Crystal record: Hf6Mn3Pd2Rh (Immm)

Hf6Mn3Pd2Rh was built from Hf2MnRh (Fm-3m) by replacing 66.7% of the Rh by Pd in an ordered pattern.

Method
We optimised the atoms and lattice with plane-wave r2SCAN in our DFT code, keeping the symmetry. For comparison we relaxed it with the hybrid HSE06 (our DFT code), PBEsol (our DFT code) and the machine-learned potential SevenNet-l3i5.

Computing times, on virtual CPUs of a shared AMD EPYC server
Method | k-points | One run
r2SCAN (our DFT code) | 8×8×8 | 2.5 min on 2 CPUs
PBEsol (our DFT code) | 8×8×8 | 92 s on 2 CPUs
r2SCAN-L (VASP) | 8×8×8 | not given
HSE06 (our DFT code) | 8×8×8 | 3 min on 16 CPUs
HISS (our DFT code) | 8×8×8 | 3 min on 16 CPUs
SevenNet-l3i5 | n/a | under 1 s on 1 CPU
One run is the wall time to compute the 12-atom cell from scratch, at fixed geometry with those k-points, plus any analysis of its bands, orbitals and charges, which differs between methods.

The properties listed below are for a state with no moment on Mn. The formation energy's elemental references include antiferromagnetic fcc Mn. HSE06 tends to make a metal's bands too wide and its moments too large, so a GGA is often nearer to measurement. The density of states is a broadened average over interpolated bands, and can be 20% or more from the value at the Fermi level itself.

Structure
Orthorhombic, Immm (No. 71), with a = 4.551 Å, b = 6.427 Å, c = 13.654 Å
Mn 4i (0, 0, 0.1659), 2c (0, 0, 1/2)
Pd 4j (0, 1/2, 0.1668)
Rh 2b (1/2, 0, 0)
Hf 8l (0, 0.252, 0.3346), 4g (0, 0.247, 0)

Stability
At 0 K, r2SCAN finds no imaginary vibration at the zone centre, though SevenNet-l3i5 finds almost no stiffness against one strain.

Properties
Property | r2SCAN | HSE06 | PBEsol | SevenNet-l3i5
Formation energy (eV/atom) | −0.341 | −0.112 | −0.425 | −0.459
Volume per atom (Å³) | 16.64 | 16.80 | 16.27 | 16.97
Bulk modulus (GPa) | n/a | n/a | 180 | n/a
Density of states within 0.4 eV of E_F (states/eV per atom) | 0.66 | 0.57 | 0.69 | n/a
Shear modulus (GPa) | n/a | n/a | 62 | n/a
Debye temperature from elasticity (K) | n/a | n/a | 287 | n/a

It has no band gap in r2SCAN, and the states at the Fermi level are mainly Hf d and Mn d. It has none in HSE06 or HISS either.